Relaxed structures: ScAl3N4

A uniaxial stress strained ScAl3N4 along [010]. Positive strain is tensile. Indices refer to the conventional cell of the ordered crystal (Amm2). On the cubic axes of the simpler crystal in which Al and Sc aren't told apart, [010] is of the type <110>. The atoms and the rest of the lattice relaxed, so that the only stress is the imposed one.

ScAl3N4 (Amm2), relaxed in SOGGA (VASP):
{"group": "Amm2", "cell": {"a": 3.17, "b": 6.38, "c": 8.995}, "sites": [["Al", "2b", 0.5, 0, 0.5015], ["Al", "4d", 0, 0.2478, 0.7497], ["N", "2a", 0, 0, 0.3743], ["N", "2a", 0, 0, 0.862], ["N", "4e", 0.5, 0.237, 0.6313], ["Sc", "2b", 0.5, 0, 0.0003]]}

ScAl3N4 (Amm2), -0.8% uniaxial strain along [010], relaxed in r2SCAN (VASP):
{"group": "Amm2", "cell": {"a": 3.171, "b": 6.338, "c": 9.063}, "sites": [["Al", "2b", 0.5, 0, 0.5021], ["Al", "4d", 0, 0.2479, 0.7494], ["N", "2a", 0, 0, 0.3753], ["N", "2a", 0, 0, 0.8605], ["N", "4e", 0.5, 0.2368, 0.6321], ["Sc", "2b", 0.5, 0, 0.999]]}

ScAl3N4 (Amm2), -0.8% uniaxial strain along [010], relaxed in PBEsol (Quantum ESPRESSO):
{"group": "Amm2", "cell": {"a": 3.171, "b": 6.335, "c": 9.059}, "sites": [["Al", "2b", 0.5, 0, 0.5018], ["Al", "4d", 0, 0.2484, 0.7495], ["N", "2a", 0, 0, 0.3752], ["N", "2a", 0, 0, 0.862], ["N", "4e", 0.5, 0.2381, 0.6314], ["Sc", "2b", 0.5, 0, 0.9991]]}

ScAl3N4 (Amm2), -0.8% uniaxial strain along [010], relaxed in SOGGA (VASP):
{"group": "Amm2", "cell": {"a": 3.167, "b": 6.329, "c": 9.048}, "sites": [["Al", "2b", 0.5, 0, 0.5017], ["Al", "4d", 0, 0.2484, 0.7495], ["N", "2a", 0, 0, 0.3752], ["N", "2a", 0, 0, 0.8617], ["N", "4e", 0.5, 0.2378, 0.6316], ["Sc", "2b", 0.5, 0, 0.9992]]}

ScAl3N4 (Amm2), -1.6% uniaxial strain along [010], relaxed in r2SCAN (VASP):
{"group": "Amm2", "cell": {"a": 3.169, "b": 6.287, "c": 9.112}, "sites": [["Al", "2b", 0.5, 0, 0.5024], ["Al", "4d", 0, 0.2485, 0.7493], ["N", "2a", 0, 0, 0.376], ["N", "2a", 0, 0, 0.8602], ["N", "4e", 0.5, 0.2376, 0.6324], ["Sc", "2b", 0.5, 0, 0.998]]}

ScAl3N4 (Amm2), -1.6% uniaxial strain along [010], relaxed in PBEsol (Quantum ESPRESSO):
{"group": "Amm2", "cell": {"a": 3.169, "b": 6.284, "c": 9.109}, "sites": [["Al", "2b", 0.5, 0, 0.502], ["Al", "4d", 0, 0.2489, 0.7494], ["N", "2a", 0, 0, 0.376], ["N", "2a", 0, 0, 0.8618], ["N", "4e", 0.5, 0.2387, 0.6317], ["Sc", "2b", 0.5, 0, 0.9981]]}

ScAl3N4 (Amm2), -1.6% uniaxial strain along [010], relaxed in SOGGA (VASP):
{"group": "Amm2", "cell": {"a": 3.164, "b": 6.278, "c": 9.1}, "sites": [["Al", "2b", 0.5, 0, 0.502], ["Al", "4d", 0, 0.249, 0.7494], ["N", "2a", 0, 0, 0.376], ["N", "2a", 0, 0, 0.8615], ["N", "4e", 0.5, 0.2385, 0.6319], ["Sc", "2b", 0.5, 0, 0.9982]]}

ScAl3N4 (Amm2), -2.4% uniaxial strain along [010], relaxed in r2SCAN (VASP):
{"group": "Amm2", "cell": {"a": 3.166, "b": 6.236, "c": 9.158}, "sites": [["Al", "2b", 0.5, 0, 0.5026], ["Al", "4d", 0, 0.2491, 0.7491], ["N", "2a", 0, 0, 0.3767], ["N", "2a", 0, 0, 0.86], ["N", "4e", 0.5, 0.2383, 0.6327], ["Sc", "2b", 0.5, 0, 0.9971]]}

ScAl3N4 (Amm2), -2.4% uniaxial strain along [010], relaxed in PBEsol (Quantum ESPRESSO):
{"group": "Amm2", "cell": {"a": 3.166, "b": 6.233, "c": 9.156}, "sites": [["Al", "2b", 0.5, 0, 0.5021], ["Al", "4d", 0, 0.2494, 0.7492], ["N", "2a", 0, 0, 0.3766], ["N", "2a", 0, 0, 0.8616], ["N", "4e", 0.5, 0.2394, 0.632], ["Sc", "2b", 0.5, 0, 0.9972]]}

ScAl3N4 (Amm2), -2.4% uniaxial strain along [010], relaxed in SOGGA (VASP):
{"group": "Amm2", "cell": {"a": 3.162, "b": 6.227, "c": 9.149}, "sites": [["Al", "2b", 0.5, 0, 0.5021], ["Al", "4d", 0, 0.2495, 0.7492], ["N", "2a", 0, 0, 0.3767], ["N", "2a", 0, 0, 0.8613], ["N", "4e", 0.5, 0.2391, 0.6321], ["Sc", "2b", 0.5, 0, 0.9973]]}

ScAl3N4 (Amm2), -2.4% uniaxial strain along [010], other dimensions held, relaxed in r2SCAN (VASP):
{"group": "Amm2", "cell": {"a": 3.174, "b": 6.236, "c": 9.013}, "sites": [["Al", "2b", 0.5, 0, 0.5024], ["Al", "4d", 0, 0.2493, 0.749], ["N", "2a", 0, 0, 0.3766], ["N", "2a", 0, 0, 0.86], ["N", "4e", 0.5, 0.2379, 0.6329], ["Sc", "2b", 0.5, 0, 0.9971]]}

ScAl3N4 (Amm2), -2.4% uniaxial strain along [010], other dimensions held, relaxed in PBEsol (Quantum ESPRESSO):
{"group": "Amm2", "cell": {"a": 3.174, "b": 6.233, "c": 9.006}, "sites": [["Al", "2b", 0.5, 0, 0.5018], ["Al", "4d", 0, 0.2496, 0.7491], ["N", "2a", 0, 0, 0.3765], ["N", "2a", 0, 0, 0.8617], ["N", "4e", 0.5, 0.239, 0.6322], ["Sc", "2b", 0.5, 0, 0.9973]]}

ScAl3N4 (Amm2), -2.4% uniaxial strain along [010], other dimensions held, relaxed in SOGGA (VASP):
{"group": "Amm2", "cell": {"a": 3.17, "b": 6.227, "c": 8.995}, "sites": [["Al", "2b", 0.5, 0, 0.5018], ["Al", "4d", 0, 0.2497, 0.749], ["N", "2a", 0, 0, 0.3766], ["N", "2a", 0, 0, 0.8613], ["N", "4e", 0.5, 0.2388, 0.6324], ["Sc", "2b", 0.5, 0, 0.9973]]}
